Crystal record: Fe2PBr (P4mm)

The starting structure is that of FeSe (P4/nmm), with Se replaced by equal parts of P and Br in one ordered arrangement.

Method
Structure relaxed by rev-vdW-DF2 in the program VASP.

Computing times, on virtual CPUs of a shared server
Method | k-points | One run
rev-vdW-DF2 (VASP) | 10×10×6 | 94 s on 4 CPUs
One run is the wall time to compute the 4-atom cell from scratch, at fixed geometry with those k-points, plus any analysis of its bands, orbitals and charges, which differs between methods.

The density of states is a broadened average over interpolated bands, and can be 20% or more from the value at the Fermi level itself. The formation energy's elemental references include the Br2 molecule and orthorhombic P. The Fermi velocity is from interpolated bands, which at times puts it 10 to 20% too low. Bulk Fe2PBr was computed with parallel spins. At its relaxed geometry under rev-vdW-DF2, the lower of two antiparallel starts ends within 15 meV per magnetic atom, so the true order is left open.

Structure
The crystal is tetragonal (P4mm). Its primitive cell in POSCAR format:
Fe2PBr
1.0
3.4891 0 0
0 3.4891 0
0 0 5.8051
P Fe Br
1 2 1
Direct
0 0 0.7317
0.5 0 0.9841
0 0.5 0.9841
0.5 0.5 0.3001

Properties
Formation energy (eV/atom): rev-vdW-DF2 gives −0.095
Spin moment per atom (μB): rev-vdW-DF2 gives 1.09
Volume per atom (Å³): rev-vdW-DF2 gives 17.67
Density of states at E_F (states/eV per atom): rev-vdW-DF2 gives 0.68
Mean Fermi velocity (10⁵ m/s): rev-vdW-DF2 gives 2.5

It has no band gap in rev-vdW-DF2, and the states at the Fermi level are mainly Fe d.